Relaxed structures: Pd3Ag5

One point defect at a time was put into Pd3Ag5: Pd vacancy (next to 10 Ag and 2 Pd); Pd-on-Ag antisite (site 3 of 3). The perfect cell has 32 atoms. Its lattice was held, and the atoms relaxed.

Pd3Ag5 (Cmmm), relaxed in r2SCAN:
{"group": "Cmmm", "cell": {"a": 7.908, "b": 8.133, "c": 4.055}, "sites": [["Ag", "2b", 0, 0.5, 0], ["Ag", "4e", 0.25, 0.25, 0], ["Ag", "4h", 0.2459, 0, 0.5], ["Pd", "2a", 0, 0, 0], ["Pd", "4j", 0, 0.2508, 0.5]]}

Pd3Ag5 (Cmmm), relaxed in PBEsol:
{"group": "Cmmm", "cell": {"a": 7.873, "b": 8.017, "c": 3.999}, "sites": [["Ag", "2b", 0, 0.5, 0], ["Ag", "4e", 0.25, 0.25, 0], ["Ag", "4h", 0.2472, 0, 0.5], ["Pd", "2a", 0, 0, 0], ["Pd", "4j", 0, 0.2495, 0.5]]}

A neutral Pd vacancy (next to 10 Ag and 2 Pd) in Pd3Ag5 (Cmmm), 32-atom cell, relaxed in r2SCAN:
{"group": "Fmm2", "cell": {"a": 8.109, "b": 15.816, "c": 16.266}, "sites": [["Ag", "8b", 0.25, 0.25, 0.2493], ["Ag", "8c", 0, 0.1204, 0.248], ["Ag", "8c", 0, 0.1232, 0.7498], ["Ag", "8c", 0, 0.1266, 0.0005], ["Ag", "8c", 0, 0.1268, 0.5007], ["Ag", "8d", 0.2485, 0, 0.0003], ["Ag", "16e", 0.247, 0.1232, 0.125], ["Ag", "16e", 0.2498, 0.1253, 0.3751], ["Pd", "4a", 0, 0, 0.3745], ["Pd", "4a", 0, 0, 0.6247], ["Pd", "4a", 0, 0, 0.8763], ["Pd", "8b", 0.25, 0.25, 0.0008], ["Pd", "8c", 0, 0.2494, 0.1255], ["Pd", "8c", 0, 0.2495, 0.3743], ["Pd", "8d", 0.2487, 0, 0.7504]]}

A neutral Pd vacancy (next to 10 Ag and 2 Pd) in Pd3Ag5 (Cmmm), 32-atom cell, relaxed in PBEsol:
{"group": "Fmm2", "cell": {"a": 7.998, "b": 15.747, "c": 16.033}, "sites": [["Ag", "8b", 0.25, 0.25, 0.2494], ["Ag", "8c", 0, 0.1212, 0.2481], ["Ag", "8c", 0, 0.1237, 0.7498], ["Ag", "8c", 0, 0.126, 0.0006], ["Ag", "8c", 0, 0.1262, 0.5006], ["Ag", "8d", 0.2482, 0, 0.0005], ["Ag", "16e", 0.2471, 0.1233, 0.125], ["Ag", "16e", 0.2498, 0.1251, 0.3751], ["Pd", "4a", 0, 0, 0.3741], ["Pd", "4a", 0, 0, 0.6253], ["Pd", "4a", 0, 0, 0.8754], ["Pd", "8b", 0.25, 0.25, 0.0007], ["Pd", "8c", 0, 0.2495, 0.1249], ["Pd", "8c", 0, 0.2496, 0.375], ["Pd", "8d", 0.2494, 0, 0.7501]]}

A neutral Pd-on-Ag antisite (site 3 of 3) in Pd3Ag5 (Cmmm), 32-atom cell, relaxed in r2SCAN:
{"group": "Fmm2", "cell": {"a": 8.109, "b": 16.266, "c": 15.816}, "sites": [["Ag", "4a", 0, 0, 0.128], ["Ag", "4a", 0, 0, 0.373], ["Ag", "4a", 0, 0, 0.6258], ["Ag", "8b", 0.25, 0.25, 0.2503], ["Ag", "8c", 0, 0.2493, 0.377], ["Ag", "8c", 0, 0.2499, 0.6231], ["Ag", "8d", 0.2473, 0, 0.9993], ["Ag", "16e", 0.2476, 0.1242, 0.8749], ["Ag", "16e", 0.25, 0.1248, 0.125], ["Pd", "4a", 0, 0, 0.873], ["Pd", "8b", 0.25, 0.25, 0.4999], ["Pd", "8c", 0, 0.1243, 0.4997], ["Pd", "8c", 0, 0.1245, 0], ["Pd", "8c", 0, 0.1249, 0.7502], ["Pd", "8c", 0, 0.1251, 0.2503], ["Pd", "8d", 0.2475, 0, 0.7505]]}

A neutral Pd-on-Ag antisite (site 3 of 3) in Pd3Ag5 (Cmmm), 32-atom cell, relaxed in PBEsol:
{"group": "Fmm2", "cell": {"a": 7.998, "b": 16.033, "c": 15.747}, "sites": [["Ag", "4a", 0, 0, 0.1272], ["Ag", "4a", 0, 0, 0.3737], ["Ag", "4a", 0, 0, 0.6253], ["Ag", "8b", 0.25, 0.25, 0.2502], ["Ag", "8c", 0, 0.2493, 0.3764], ["Ag", "8c", 0, 0.25, 0.6237], ["Ag", "8d", 0.2476, 0, 0.9994], ["Ag", "16e", 0.2479, 0.1243, 0.875], ["Ag", "16e", 0.25, 0.1248, 0.125], ["Pd", "4a", 0, 0, 0.8733], ["Pd", "8b", 0.25, 0.25, 0.5], ["Pd", "8c", 0, 0.1243, 0.7503], ["Pd", "8c", 0, 0.1244, 0.2503], ["Pd", "8c", 0, 0.125, 0.4997], ["Pd", "8c", 0, 0.125, 0.9998], ["Pd", "8d", 0.2476, 0, 0.7506]]}
